GdScO3 (P-3m1)

This crystal was derived from La2O3 (P-3m1) by replacing La by Gd, then making a 2 + 2 superlattice of Gd and Sc (0001) planes.

How was it computed?
The DFT code relaxed the cell in PBE, with the DFT code's soft PAW datasets, plane waves to 420 eV, Gaussian smearing of 0.02 eV. That geometry also served for the hybrid B3LYP+D3(BJ)-ATM.

Computing times, on virtual CPUs of a shared Intel Xeon (Granite Rapids) server
Method | k-points | One run
PBE | 8×8×2 | 78 s on 1 CPU
B3LYP+D3(BJ)-ATM | 5×5×1 | 2.6 min on 1 CPU
One run is the wall time to compute the 10-atom cell from scratch, at fixed geometry with those k-points, plus any analysis of its bands, orbitals and charges, which differs between methods.

A machine-learned potential finds that this structure, once disturbed, distorts and gains at least 23 meV per atom. PBE: Without U the 4f levels lie too near the Fermi level. B3LYP+D3(BJ)-ATM: An open 4f shell can settle in one of several states, which need not be the lowest. Bulk GdScO3 (2 + 2 superlattice) was computed with parallel spins. At its relaxed geometry under PBE, the lower of two antiparallel starts ends within 15 meV per magnetic atom, so the true order is left open. A review of the runs doubts the band gap from B3LYP+D3(BJ)-ATM, as the k-points may have missed a band edge, or a crossing of bands.

Where are the atoms?
The crystal is trigonal (P-3m1). Its primitive cell in JSON:
{"lattice_angstrom": [[3.5866, 0.0, 0.0], [-1.7933, 3.1061, 0.0], [0.0, 0.0, 11.4988]], "species": ["O", "O", "O", "O", "O", "O", "Sc", "Sc", "Gd", "Gd"], "fractional": [[0.3333, 0.6667, 0.1952], [0.3333, 0.6667, 0.6593], [0.6667, 0.3333, 0.3407], [0.6667, 0.3333, 0.8048], [0.0, 0.0, 0.0], [0.0, 0.0, 0.5], [0.3333, 0.6667, 0.384], [0.6667, 0.3333, 0.616], [0.3333, 0.6667, 0.8665], [0.6667, 0.3333, 0.1335]]}

What does the calculation predict?
Band gap (eV): PBE gives 2.74, B3LYP+D3(BJ)-ATM gives 5.50
Formation energy (eV/atom): PBE gives −3.346
Spin moment per atom (μB): PBE gives 1.40, B3LYP+D3(BJ)-ATM gives 1.40
Volume per atom (Å³): PBE gives 12.81

In PBE the valence edge is mainly O p; the conduction edge is mainly Gd f.

What has been measured?
A sample of this composition has been made, with a cell that fits Pnma (Uecker et al., 2013).

What is known of its stability?
At 0 K, the machine-learned potential MACE-MPA-0 finds it unstable, with imaginary vibration in a supercell of 40 atoms (down to 129i cm⁻¹).